Relaxed structures: La2Pd2ZnCd

In La2Pd2ZnCd, every Pd atom was replaced by Co, Cu, Ga or Ag. Each began in the structure of La2Pd2ZnCd, and the atoms and the lattice relaxed within its symmetry.

La2Pd2ZnCd (P-3m1), unstable to distortion according to a learned potential, relaxed in r2SCAN:
{"group": "P-3m1", "cell": {"a": 4.624, "c": 15.275}, "sites": [["Cd", "2d", "1/3", "2/3", 0.3705], ["La", "1a", 0, 0, 0], ["La", "1b", 0, 0, 0.5], ["La", "2c", 0, 0, 0.2409], ["Pd", "2d", "1/3", "2/3", 0.1218], ["Pd", "2d", "1/3", "2/3", 0.6267], ["Zn", "2d", "1/3", "2/3", 0.8792]]}

La2Pd2ZnCd (P-3m1), unstable to distortion according to a learned potential, relaxed in PBEsol:
{"group": "P-3m1", "cell": {"a": 4.597, "c": 14.784}, "sites": [["Cd", "2d", "1/3", "2/3", 0.3704], ["La", "1a", 0, 0, 0], ["La", "1b", 0, 0, 0.5], ["La", "2c", 0, 0, 0.2414], ["Pd", "2d", "1/3", "2/3", 0.1214], ["Pd", "2d", "1/3", "2/3", 0.6275], ["Zn", "2d", "1/3", "2/3", 0.8796]]}

La2Pd2ZnCd (P-3m1), unstable to distortion according to a learned potential, relaxed in r2SCAN+rVV10:
{"group": "P-3m1", "cell": {"a": 4.611, "c": 15.066}, "sites": [["Cd", "2d", "1/3", "2/3", 0.3705], ["La", "1a", 0, 0, 0], ["La", "1b", 0, 0, 0.5], ["La", "2c", 0, 0, 0.2412], ["Pd", "2d", "1/3", "2/3", 0.1218], ["Pd", "2d", "1/3", "2/3", 0.627], ["Zn", "2d", "1/3", "2/3", 0.8793]]}

La2Co2ZnCd (P-3m1), unstable to distortion according to a learned potential, relaxed in PBEsol:
{"group": "P-3m1", "cell": {"a": 4.338, "c": 15.374}, "sites": [["Cd", "2d", "1/3", "2/3", 0.3691], ["Co", "2d", "1/3", "2/3", 0.1201], ["Co", "2d", "1/3", "2/3", 0.628], ["La", "1a", 0, 0, 0], ["La", "1b", 0, 0, 0.5], ["La", "2c", 0, 0, 0.2384], ["Zn", "2d", "1/3", "2/3", 0.881]]}

La2Co2ZnCd (P-3m1), unstable to distortion according to a learned potential, relaxed in r2SCAN+rVV10 (doubtful: a missing or small moment may come from starting with too little spin, or none):
{"group": "P-3m1", "cell": {"a": 4.344, "c": 15.734}, "sites": [["Cd", "2d", "1/3", "2/3", 0.3694], ["Co", "2d", "1/3", "2/3", 0.1206], ["Co", "2d", "1/3", "2/3", 0.6277], ["La", "1a", 0, 0, 0], ["La", "1b", 0, 0, 0.5], ["La", "2c", 0, 0, 0.2383], ["Zn", "2d", "1/3", "2/3", 0.8806]]}

La2Cu2ZnCd (P-3m1), unstable to distortion according to a learned potential, relaxed in PBEsol:
{"group": "P-3m1", "cell": {"a": 4.591, "c": 14.151}, "sites": [["Cd", "2d", "1/3", "2/3", 0.3694], ["Cu", "2d", "1/3", "2/3", 0.1197], ["Cu", "2d", "1/3", "2/3", 0.6297], ["La", "1a", 0, 0, 0], ["La", "1b", 0, 0, 0.5], ["La", "2c", 0, 0, 0.239], ["Zn", "2d", "1/3", "2/3", 0.8808]]}

La2Cu2ZnCd (P-3m1), unstable to distortion according to a learned potential, relaxed in r2SCAN+rVV10:
{"group": "P-3m1", "cell": {"a": 4.587, "c": 14.665}, "sites": [["Cd", "2d", "1/3", "2/3", 0.3692], ["Cu", "2d", "1/3", "2/3", 0.1193], ["Cu", "2d", "1/3", "2/3", 0.6293], ["La", "1a", 0, 0, 0], ["La", "1b", 0, 0, 0.5], ["La", "2c", 0, 0, 0.2375], ["Zn", "2d", "1/3", "2/3", 0.8813]]}

La2Ga2ZnCd (P-3m1), unstable to distortion according to a learned potential, relaxed in PBEsol:
{"group": "P-3m1", "cell": {"a": 4.601, "c": 15.383}, "sites": [["Cd", "2d", "1/3", "2/3", 0.3706], ["Ga", "2d", "1/3", "2/3", 0.1203], ["Ga", "2d", "1/3", "2/3", 0.6281], ["La", "1a", 0, 0, 0], ["La", "1b", 0, 0, 0.5], ["La", "2c", 0, 0, 0.2437], ["Zn", "2d", "1/3", "2/3", 0.8811]]}

La2Ga2ZnCd (P-3m1), unstable to distortion according to a learned potential, relaxed in r2SCAN+rVV10:
{"group": "P-3m1", "cell": {"a": 4.601, "c": 15.851}, "sites": [["Cd", "2d", "1/3", "2/3", 0.3705], ["Ga", "2d", "1/3", "2/3", 0.1211], ["Ga", "2d", "1/3", "2/3", 0.6278], ["La", "1a", 0, 0, 0], ["La", "1b", 0, 0, 0.5], ["La", "2c", 0, 0, 0.244], ["Zn", "2d", "1/3", "2/3", 0.8807]]}

La2Ag2ZnCd (P-3m1), relaxed in PBEsol:
{"group": "P-3m1", "cell": {"a": 4.814, "c": 13.91}, "sites": [["Ag", "2d", "1/3", "2/3", 0.1213], ["Ag", "2d", "1/3", "2/3", 0.6286], ["Cd", "2d", "1/3", "2/3", 0.3713], ["La", "1a", 0, 0, 0], ["La", "1b", 0, 0, 0.5], ["La", "2c", 0, 0, 0.243], ["Zn", "2d", "1/3", "2/3", 0.8788]]}

La2Ag2ZnCd (P-3m1), relaxed in r2SCAN+rVV10:
{"group": "P-3m1", "cell": {"a": 4.831, "c": 14.246}, "sites": [["Ag", "2d", "1/3", "2/3", 0.1211], ["Ag", "2d", "1/3", "2/3", 0.6288], ["Cd", "2d", "1/3", "2/3", 0.371], ["La", "1a", 0, 0, 0], ["La", "1b", 0, 0, 0.5], ["La", "2c", 0, 0, 0.242], ["Zn", "2d", "1/3", "2/3", 0.879]]}

La2Co2ZnCd (P-3m1), held on the lattice of La2Pd2ZnCd, spin-polarized, relaxed in r2SCAN:
{"group": "P-3m1", "cell": {"a": 4.624, "c": 15.272}, "sites": [["Cd", "2d", "1/3", "2/3", 0.3706], ["Co", "2d", "1/3", "2/3", 0.1213], ["Co", "2d", "1/3", "2/3", 0.6284], ["La", "1a", 0, 0, 0], ["La", "1b", 0, 0, 0.5], ["La", "2c", 0, 0, 0.2407], ["Zn", "2d", "1/3", "2/3", 0.8792]]}

La2Co2ZnCd (P-3m1), held on the lattice of La2Pd2ZnCd, spin-polarized, relaxed in PBEsol:
{"group": "P-3m1", "cell": {"a": 4.597, "c": 14.784}, "sites": [["Cd", "2d", "1/3", "2/3", 0.3692], ["Co", "2d", "1/3", "2/3", 0.1197], ["Co", "2d", "1/3", "2/3", 0.6289], ["La", "1a", 0, 0, 0], ["La", "1b", 0, 0, 0.5], ["La", "2c", 0, 0, 0.2392], ["Zn", "2d", "1/3", "2/3", 0.8814]]}

La2Co2ZnCd (P-3m1), held on the lattice of La2Pd2ZnCd, spin-polarized, relaxed in r2SCAN+rVV10:
{"group": "P-3m1", "cell": {"a": 4.611, "c": 15.066}, "sites": [["Cd", "2d", "1/3", "2/3", 0.3704], ["Co", "2d", "1/3", "2/3", 0.121], ["Co", "2d", "1/3", "2/3", 0.6288], ["La", "1a", 0, 0, 0], ["La", "1b", 0, 0, 0.5], ["La", "2c", 0, 0, 0.2406], ["Zn", "2d", "1/3", "2/3", 0.8795]]}
